Relaxed structures: Co2Cu

The amount of Pd in Co2Cu was varied, by putting it in place of one Cu atom in cells of 36, 24 and 12 atoms. In each cell the atoms and the lattice relaxed.

Co2Cu (P2/m), spin-polarized, relaxed in r2SCAN (VASP):
{"group": "P2/m", "cell": {"a": 4.415, "b": 2.458, "c": 6.128, "beta": 92.69}, "sites": [["Co", "1b", 0, 0.5, 0], ["Co", "1d", 0.5, 0, 0], ["Co", "2m", 0.158, 0, 0.6735], ["Cu", "2n", 0.3385, 0.5, 0.3355]]}

Pd substituting for Cu in Co2Cu (P2/m), 8.33% Pd, spin-polarized, relaxed in PBEsol (our DFT code):
36
Lattice="4.2686 0 -6.0345 0 -7.393 0 -4.4081 0 -6.1333" pbc="T T T"
Co 0.57 -4.911 -10.204
Co 0.574 -2.464 -10.176
Co 0.57 -0.018 -10.204
Cu -1.568 -6.161 -10.146
Cu -2.971 -6.161 -8.146
Pd 1.366 -6.161 -8.099
Co -0.818 -4.901 -8.072
Cu -2.973 -3.687 -8.145
Cu 1.366 -3.668 -8.097
Co -0.785 -2.464 -8.075
Cu 1.366 -1.261 -8.097
Cu -2.973 -1.242 -8.145
Co -0.818 -0.028 -8.072
Co -0.08 -6.161 -6.069
Co -2.243 -4.925 -6.115
Co -0.067 -3.693 -6.077
Co -2.236 -2.464 -6.106
Co -0.067 -1.236 -6.077
Co -2.243 -0.004 -6.115
Co 4.259 -6.161 -6.045
Co 2.111 -4.905 -6.029
Co 4.261 -3.689 -6.042
Co 2.101 -2.464 -6.049
Co 4.261 -1.239 -6.042
Co 2.111 -0.023 -6.029
Cu -1.486 -6.161 -4.105
Co 0.65 -4.925 -4.081
Cu -1.507 -3.697 -4.072
Co 0.641 -2.464 -4.082
Cu -1.507 -1.232 -4.072
Co 0.65 -0.004 -4.081
Cu 2.834 -3.689 -4.011
Cu 2.834 -1.239 -4.011
Co -0.686 -4.91 -2.006
Co -0.713 -2.464 -2.002
Co -0.686 -0.018 -2.006

Pd substituting for Cu in Co2Cu (P2/m), 12.5% Pd, spin-polarized, relaxed in PBEsol (our DFT code):
24
Lattice="-4.3522 4.9275 -0.0556 -4.3522 -4.9275 -0.0556 -4.2737 0 6.0363" pbc="T T T"
Co -6.515 -2.438 -0.053
Co -2.163 -0.026 0.003
Co -4.364 1.232 -0.042
Co -3.64 -2.447 1.916
Co -7.992 -0.017 1.86
Co -3.626 0 1.947
Cu -5.77 1.232 1.927
Co -3.626 2.464 1.947
Cu -5.783 -3.696 1.964
Cu -5.787 -1.221 1.966
Cu -5.787 3.685 1.966
Cu -7.188 -3.696 3.967
Co -9.321 -2.452 3.977
Cu -7.19 -1.259 3.967
Co -9.376 -0.022 3.985
Co -4.969 -0.012 4.032
Pd -7.187 1.232 3.969
Co -9.376 2.486 3.985
Cu -7.19 3.722 3.967
Co -8.634 -3.696 5.973
Co -6.453 -2.465 6.007
Co -8.632 -1.226 5.977
Co -10.806 0.001 5.951
Co -8.632 3.69 5.977

Pd substituting for Cu in Co2Cu (P2/m), 25% Pd, spin-polarized, relaxed in PBEsol (our DFT code):
12
Lattice="0 -4.9539 0 4.3855 -2.477 0.0514 0.0729 2.477 6.1155" pbc="T T T"
Co 4.369 -6.192 0.055
Co 2.204 -4.94 0.054
Co 2.204 -2.491 0.054
Co 0.728 -2.466 1.973
Co 0.728 -0.011 1.973
Cu 2.965 -3.715 2.057
Cu 2.946 -1.238 2.086
Pd 1.516 -3.715 4.089
Cu 1.518 -1.238 4.096
Co 3.725 -4.945 4.167
Co 3.725 -2.486 4.167
Co 4.434 -1.238 6.165

Pd substituting for Cu in Co2Cu (P2/m), 25% Pd, spin-polarized, relaxed in r2SCAN (VASP):
12
Lattice="0 -4.9687 0 4.4672 -2.4843 0.0926 0.131 2.4843 6.1814" pbc="T T T"
Co 2.244 -4.959 0.071
Co 4.447 -3.727 0.107
Co 2.244 -2.494 0.071
Co 0.754 -2.474 1.997
Co 0.754 -0.01 1.997
Cu 3.031 -3.727 2.108
Cu 3.012 -1.242 2.15
Pd 1.586 -3.727 4.138
Cu 1.591 -1.242 4.14
Co 3.835 -4.957 4.252
Co 3.835 -2.496 4.252
Co 4.592 -3.727 6.272
